Relaxed structures: Nb2CN

The amount of B in Nb2CN was varied, by putting it in place of one C atom (site 1 of 4) in cells of 32 and 16 atoms. In each cell the atoms and the lattice relaxed.

B substituting for C (site 1 of 4) in Nb2CN (Pm), 12.5% B, relaxed in r2SCAN:
32
Lattice="0 6.3085 0 -6.3036 0 -0.0063 0.0089 -3.1542 8.9449" pbc="T T T"
C -3.146 0 0.012
Nb -1.584 1.57 0.016
C -3.145 3.154 0.016
Nb -1.584 4.738 0.016
Nb -3.076 0 2.13
Nb -3.077 3.154 2.121
C -1.581 1.58 2.242
C -1.581 4.729 2.242
Nb -0.076 0 2.275
N -4.701 1.571 2.261
Nb -0.065 3.154 2.28
N -4.701 4.738 2.261
Nb -1.48 1.574 4.442
Nb -1.48 4.734 4.442
Nb -4.836 -1.582 4.482
N -3.16 0 4.489
C -0.001 0 4.457
Nb -4.836 1.582 4.482
N -3.167 3.154 4.484
C -0.011 3.154 4.46
Nb -6.274 0 6.646
Nb -6.222 3.154 6.65
N -4.698 -1.55 6.685
N -1.597 -1.593 6.683
N -4.698 1.55 6.685
N -1.597 1.593 6.683
Nb -3.159 0 6.845
Nb -3.204 3.154 6.828
Nb -4.704 -1.581 8.922
B -6.286 0 8.929
Nb -4.704 1.581 8.922
C -6.284 3.154 8.929

B substituting for C (site 1 of 4) in Nb2CN (Pm), 12.5% B, relaxed in PBEsol:
32
Lattice="0 6.2606 0 -6.2588 0 -0.0043 0.0061 -3.1303 8.8722" pbc="T T T"
C -3.126 0 0.01
Nb -1.582 1.552 0.017
C -3.124 3.13 0.009
Nb -1.582 4.708 0.017
Nb -3.063 0 2.148
Nb -3.063 3.13 2.134
Nb -0.062 0 2.239
N -4.676 1.561 2.236
C -1.563 1.568 2.215
N -4.676 4.7 2.236
C -1.563 4.693 2.215
Nb -0.05 3.13 2.264
N -3.137 0 4.446
C -0.003 0 4.415
Nb -1.493 1.562 4.4
N -3.14 3.13 4.439
C -0.007 3.13 4.435
Nb -1.493 4.698 4.4
Nb -4.776 -1.566 4.461
Nb -4.776 1.566 4.461
N -1.574 -1.575 6.636
Nb -6.239 0 6.596
N -1.574 1.575 6.636
Nb -6.213 3.13 6.617
N -4.683 -1.553 6.651
Nb -3.142 0 6.748
N -4.683 1.553 6.651
Nb -3.157 3.13 6.733
Nb -4.666 -1.575 8.848
Nb -4.666 1.575 8.848
B -6.245 0 8.862
C -6.245 3.13 8.862

B substituting for C (site 1 of 4) in Nb2CN (Pm), 25% B, relaxed in r2SCAN:
16
Lattice="0 3.1562 0 6.3147 0 0.0011 -0.0015 0 -8.9678" pbc="T T T"
Nb 4.709 1.578 -8.96
C 3.16 0 -8.949
Nb 3.229 0 -6.836
Nb 6.249 0 -6.667
N 1.612 1.578 -6.693
C 4.728 1.578 -6.718
N 3.138 0 -4.464
C 6.304 0 -4.496
Nb 1.469 1.578 -4.479
Nb 4.827 1.578 -4.508
Nb 0.033 0 -2.309
N 1.601 1.578 -2.26
N 4.701 1.578 -2.27
Nb 3.129 0 -2.107
B 0.01 0 -0.01
Nb 1.606 1.578 -0.009

B substituting for C (site 1 of 4) in Nb2CN (Pm), 25% B, relaxed in PBEsol:
16
Lattice="0 3.1342 0 6.2703 0 0.0021 -0.003 0 -8.8954" pbc="T T T"
C 3.135 0 -8.881
Nb 4.664 1.567 -8.883
Nb 3.201 0 -6.749
C 4.702 1.567 -6.673
Nb 6.214 0 -6.617
N 1.59 1.567 -6.647
C 6.26 0 -4.456
Nb 4.773 1.567 -4.479
N 3.12 0 -4.434
Nb 1.48 1.567 -4.427
Nb 0.031 0 -2.283
N 1.573 1.567 -2.224
N 4.682 1.567 -2.245
Nb 3.102 0 -2.128
B 0.007 0 -0.007
Nb 1.605 1.567 -0.013
